Relaxed structures: Mg3NbAu4

In Mg3NbAu4, every Mg atom was replaced by Ca, Zn or Cd. Each began in the structure of Mg3NbAu4, and the atoms and the lattice relaxed within its symmetry.

Mg3NbAu4 (P4/mmm), relaxed in PBEsol:
{"group": "P4/mmm", "cell": {"a": 3.09, "c": 14.364}, "sites": [["Au", "2h", 0.5, 0.5, 0.1231], ["Au", "2h", 0.5, 0.5, 0.3709], ["Mg", "1a", 0, 0, 0], ["Mg", "2g", 0, 0, 0.2471], ["Nb", "1b", 0, 0, 0.5]]}

Mg3NbAu4 (P4/mmm), relaxed in HISS:
{"group": "P4/mmm", "cell": {"a": 3.092, "c": 14.604}, "sites": [["Au", "2h", 0.5, 0.5, 0.1228], ["Au", "2h", 0.5, 0.5, 0.3704], ["Mg", "1a", 0, 0, 0], ["Mg", "2g", 0, 0, 0.247], ["Nb", "1b", 0, 0, 0.5]]}

Ca3NbAu4 (P4/mmm), unstable to distortion according to a learned potential, relaxed in r2SCAN:
{"group": "P4/mmm", "cell": {"a": 3.444, "c": 14.672}, "sites": [["Au", "2h", 0.5, 0.5, 0.1278], ["Au", "2h", 0.5, 0.5, 0.3963], ["Ca", "1a", 0, 0, 0], ["Ca", "2g", 0, 0, 0.2595], ["Nb", "1b", 0, 0, 0.5]]}

Ca3NbAu4 (P4/mmm), unstable to distortion according to a learned potential, relaxed in HISS:
{"group": "P4/mmm", "cell": {"a": 3.434, "c": 14.992}, "sites": [["Au", "2h", 0.5, 0.5, 0.1288], ["Au", "2h", 0.5, 0.5, 0.398], ["Ca", "1a", 0, 0, 0], ["Ca", "2g", 0, 0, 0.2618], ["Nb", "1b", 0, 0, 0.5]]}

Ca3NbAu4 (P4/mmm), unstable to distortion according to a learned potential, relaxed in HSE06:
{"group": "P4/mmm", "cell": {"a": 3.445, "c": 14.889}, "sites": [["Au", "2h", 0.5, 0.5, 0.1289], ["Au", "2h", 0.5, 0.5, 0.3982], ["Ca", "1a", 0, 0, 0], ["Ca", "2g", 0, 0, 0.2613], ["Nb", "1b", 0, 0, 0.5]]}

Zn3NbAu4 (P4/mmm), relaxed in r2SCAN:
{"group": "P4/mmm", "cell": {"a": 2.993, "c": 14.351}, "sites": [["Au", "2h", 0.5, 0.5, 0.1209], ["Au", "2h", 0.5, 0.5, 0.3621], ["Nb", "1b", 0, 0, 0.5], ["Zn", "1a", 0, 0, 0], ["Zn", "2g", 0, 0, 0.2421]]}

Zn3NbAu4 (P4/mmm), relaxed in HISS:
{"group": "P4/mmm", "cell": {"a": 2.968, "c": 14.651}, "sites": [["Au", "2h", 0.5, 0.5, 0.1213], ["Au", "2h", 0.5, 0.5, 0.3644], ["Nb", "1b", 0, 0, 0.5], ["Zn", "1a", 0, 0, 0], ["Zn", "2g", 0, 0, 0.2438]]}

Zn3NbAu4 (P4/mmm), relaxed in HSE06:
{"group": "P4/mmm", "cell": {"a": 2.976, "c": 14.684}, "sites": [["Au", "2h", 0.5, 0.5, 0.1214], ["Au", "2h", 0.5, 0.5, 0.3653], ["Nb", "1b", 0, 0, 0.5], ["Zn", "1a", 0, 0, 0], ["Zn", "2g", 0, 0, 0.2442]]}

Cd3NbAu4 (P4/mmm), relaxed in r2SCAN:
{"group": "P4/mmm", "cell": {"a": 3.028, "c": 16.046}, "sites": [["Au", "2h", 0.5, 0.5, 0.1261], ["Au", "2h", 0.5, 0.5, 0.3805], ["Cd", "1a", 0, 0, 0], ["Cd", "2g", 0, 0, 0.2531], ["Nb", "1b", 0, 0, 0.5]]}

Cd3NbAu4 (P4/mmm), relaxed in HISS:
{"group": "P4/mmm", "cell": {"a": 3.028, "c": 15.997}, "sites": [["Au", "2h", 0.5, 0.5, 0.126], ["Au", "2h", 0.5, 0.5, 0.3806], ["Cd", "1a", 0, 0, 0], ["Cd", "2g", 0, 0, 0.2535], ["Nb", "1b", 0, 0, 0.5]]}

Cd3NbAu4 (P4/mmm), relaxed in HSE06:
{"group": "P4/mmm", "cell": {"a": 3.04, "c": 15.985}, "sites": [["Au", "2h", 0.5, 0.5, 0.1262], ["Au", "2h", 0.5, 0.5, 0.3814], ["Cd", "1a", 0, 0, 0], ["Cd", "2g", 0, 0, 0.2537], ["Nb", "1b", 0, 0, 0.5]]}

Cd3NbAu4 (P4/mmm), held on the lattice of Mg3NbAu4, relaxed in PBEsol:
{"group": "P4/mmm", "cell": {"a": 3.09, "c": 14.363}, "sites": [["Au", "2h", 0.5, 0.5, 0.1248], ["Au", "2h", 0.5, 0.5, 0.3766], ["Cd", "1a", 0, 0, 0], ["Cd", "2g", 0, 0, 0.2506], ["Nb", "1b", 0, 0, 0.5]]}

Cd3NbAu4 (P4/mmm), held on the lattice of Mg3NbAu4, relaxed in r2SCAN:
{"group": "P4/mmm", "cell": {"a": 3.109, "c": 14.399}, "sites": [["Au", "2h", 0.5, 0.5, 0.1248], ["Au", "2h", 0.5, 0.5, 0.3762], ["Cd", "1a", 0, 0, 0], ["Cd", "2g", 0, 0, 0.2504], ["Nb", "1b", 0, 0, 0.5]]}

Cd3NbAu4 (P4/mmm), held on the lattice of Mg3NbAu4, relaxed in HISS:
{"group": "P4/mmm", "cell": {"a": 3.092, "c": 14.605}, "sites": [["Au", "2h", 0.5, 0.5, 0.1255], ["Au", "2h", 0.5, 0.5, 0.3771], ["Cd", "1a", 0, 0, 0], ["Cd", "2g", 0, 0, 0.252], ["Nb", "1b", 0, 0, 0.5]]}

Cd3NbAu4 (P4/mmm), held on the lattice of Mg3NbAu4, relaxed in HSE06:
{"group": "P4/mmm", "cell": {"a": 3.1, "c": 14.559}, "sites": [["Au", "2h", 0.5, 0.5, 0.1257], ["Au", "2h", 0.5, 0.5, 0.3777], ["Cd", "1a", 0, 0, 0], ["Cd", "2g", 0, 0, 0.2523], ["Nb", "1b", 0, 0, 0.5]]}
